Relaxed structures: AlNi

Films of AlNi with (110) faces were cut to different thicknesses. Each has the bulk's composition, and bare surfaces. The in-plane lattice was held at the bulk's, and all atoms relaxed.

The (110) surface of AlNi (Pm-3m), 4.1 Å film, relaxed in PBE (VASP):
4
Lattice="4.0912 0 0 0 2.8929 0 0 0 15.0456" pbc="T T F"
Al 2.046 0 6.457
Ni 0 1.446 6.571
Ni 2.046 1.446 8.475
Al 0 0 8.588

The (110) surface of AlNi (Pm-3m), 10.2 Å film, relaxed in PBE (VASP):
10
Lattice="4.0912 0 0 0 2.8929 0 0 0 21.1824" pbc="T T F"
Al 2.046 0 6.434
Ni 0 1.446 6.593
Al 0 0 8.534
Ni 2.046 1.446 8.579
Al 2.046 0 10.591
Ni 0 1.446 10.591
Al 0 0 12.649
Ni 2.046 1.446 12.603
Ni 0 1.446 14.589
Al 2.046 0 14.749

The (110) surface of AlNi (Pm-3m), 16.4 Å film, relaxed in PBE (VASP):
16
Lattice="4.0912 0 0 0 2.8929 0 0 0 27.3192" pbc="T T F"
Al 2.046 0 6.422
Ni 0 1.446 6.586
Al 0 0 8.526
Ni 2.046 1.446 8.569
Al 2.046 0 10.589
Ni 0 1.446 10.576
Al 0 0 12.636
Ni 2.046 1.446 12.632
Al 2.046 0 14.683
Ni 0 1.446 14.688
Al 0 0 16.73
Ni 2.046 1.446 16.743
Al 2.046 0 18.793
Ni 0 1.446 18.751
Ni 2.046 1.446 20.734
Al 0 0 20.898

The (110) surface of AlNi (Pm-3m), 22.5 Å film, relaxed in PBE (VASP):
22
Lattice="4.0912 0 0 0 2.8929 0 0 0 33.4561" pbc="T T F"
Al 2.046 0 6.42
Ni 0 1.446 6.59
Al 0 0 8.527
Ni 2.046 1.446 8.566
Al 2.046 0 10.589
Ni 0 1.446 10.575
Al 0 0 12.632
Ni 2.046 1.446 12.63
Al 2.046 0 14.678
Ni 0 1.446 14.684
Al 0 0 16.728
Ni 2.046 1.446 16.728
Al 2.046 0 18.778
Ni 0 1.446 18.773
Al 0 0 20.824
Ni 2.046 1.446 20.826
Al 2.046 0 22.867
Ni 0 1.446 22.881
Al 0 0 24.929
Ni 2.046 1.446 24.89
Ni 0 1.446 26.866
Al 2.046 0 27.036
